Relaxed structures: AlB3N4

In AlB3N4 at 1.5 GPa, every N atom was replaced by P or As. Each began in the structure of AlB3N4, and the atoms and the lattice relaxed at 1.5 GPa within its symmetry.

AlB3P4 (Pmm2), at 1.5 GPa, relaxed in PBE+D3(BJ) (GPAW):
{"group": "Pmm2", "cell": {"a": 3.334, "b": 6.516, "c": 5.966}, "sites": [["Al", "1b", 0, 0.5, 0.1524], ["B", "1a", 0, 0, 0.5058], ["B", "1c", 0.5, 0, 0.0022], ["B", "1d", 0.5, 0.5, 0.6659], ["P", "1a", 0, 0, 0.1713], ["P", "1b", 0, 0.5, 0.7941], ["P", "1c", 0.5, 0, 0.6725], ["P", "1d", 0.5, 0.5, 0.3689]]}

AlB3As4 (Pmm2), at 1.5 GPa, relaxed in PBE+D3(BJ) (GPAW):
{"group": "Pmm2", "cell": {"a": 3.505, "b": 6.689, "c": 6.247}, "sites": [["Al", "1b", 0, 0.5, 0.1535], ["As", "1a", 0, 0, 0.1718], ["As", "1b", 0, 0.5, 0.7969], ["As", "1c", 0.5, 0, 0.6728], ["As", "1d", 0.5, 0.5, 0.3651], ["B", "1a", 0, 0, 0.5061], ["B", "1c", 0.5, 0, 0.0025], ["B", "1d", 0.5, 0.5, 0.6645]]}
